Crystal record: Pb3CrO4F (I4/mcm)

The starting structure is that of Sr3AlO4F (I4/mcm), with Al replaced by Cr, and Sr replaced by Pb.

Method
VASP relaxed the atoms and the lattice in PBE+U, with PBE PAW potentials (O, F, Cr_pv, Pb_d), a 520 eV cutoff, Gaussian smearing of 0.05 eV, U = 3.7 eV on Cr d and 5×5×5 k-points along the computed cell's own vectors. r2SCAN was run once at that geometry, with no U, from the same starting spins. Its potential for Cr has the 3p shell in the core. The spins are collinear and spin–orbit coupling is left out, so no moment has an orbital part. An atom's moment is the part within a sphere round it, so the atoms' moments needn't add up to the cell's. In a test, such moments on V to Ni lay typically 0.2 to 0.4 μB from measured ordered moments. In a test, a search of spin orders like the one below ended with antiparallel spins for three in four known antiferromagnets, and with parallel ones for seven in eight ferromagnets.

Computing times, on virtual CPUs of a shared Intel Xeon server
Method | k-points | Work | Runs | Total CPU time
PBE+U (VASP) | 5×5×5 | 1 cell of 18 atoms, relaxed | 6 | 4.4 h
r2SCAN (VASP) | 5×5×5 | 1 cell of 18 atoms, fixed geometry | 1 | 2.1 h
A total includes any relaxation, mostly from another method's geometry, and further runs for band edges, spin states, other properties or references, whose cells and meshes can differ.

A machine-learned potential finds that the relaxed structure, once disturbed, distorts and gains about 91 meV per atom or more. The PBE+U formation energy is against the pure elements, each relaxed by the same method but with no U on Cr. It includes the fitted corrections of Wang et al. (2021) that the Materials Project uses: −0.687 eV for each O, −0.462 eV for each F and −1.999 eV for each Cr. In a test on known compounds, such values lay typically 0.05 eV per atom from measured enthalpies, and over 0.18 in one case of ten. It doesn't show whether the crystal is stable against other compounds.

Structure
The crystal is tetragonal (I4/mcm). Its 18-atom cell in extended XYZ format, in Å:
18
Lattice="-3.4385 3.4385 6.0468 3.4385 -3.4385 6.0468 3.4385 3.4385 -6.0468" pbc="T T T"
O 2.43 -1.008 7.788
O 2.43 -1.008 4.306
O 1.008 4.447 -1.741
O 2.43 1.008 -1.741
O 1.008 2.43 4.306
O 1.008 2.43 7.788
O 2.43 1.008 1.741
O 1.008 4.447 1.741
F 0 0 6.047
F 0 0 0
Cr 0 3.438 3.023
Cr 3.438 0 3.023
Pb -1.186 2.253 6.047
Pb 1.186 2.253 0
Pb 2.253 1.186 6.047
Pb 4.624 1.186 0
Pb 0 0 3.023
Pb 0 0 9.07

Spin moments in μB, in the same order of atoms:
PBE+U: −0.02 0.02 0.02 −0.02 −0.02 0.02 0.02 −0.02 0.00 0.00 2.87 −2.87 0.00 0.00 0.00 0.00 0.00 0.00
r2SCAN: −0.01 0.01 0.01 −0.01 −0.01 0.01 0.01 −0.01 0.00 0.00 2.73 −2.73 0.00 0.00 0.00 0.00 0.00 0.00

Results
Net spin moment of the 18-atom cell: PBE+U gives 0.00 μB, r2SCAN gives 0.00 μB
Formation energy: PBE+U gives −1.647 eV/atom
Volume: PBE+U gives 15.89 Å³ per atom

In PBE+U the state given has antiparallel spins that cancel, and a gap at the computed k-points. Its spins started with sizes of 4 μB on Cr. The crystal was first relaxed from a start with parallel spins, and one other pattern of signs was then tried at that geometry. That lay 15 meV per atom of Cr below the first state, so it was relaxed in its turn and is the one given. The first had parallel spins, with a net moment of 6.00 μB for this cell. An order that wasn't tried may lie lower. The relaxation kept the symmetry of the atoms and their starting spins. Any distortions of under 0.02 Å were then averaged out.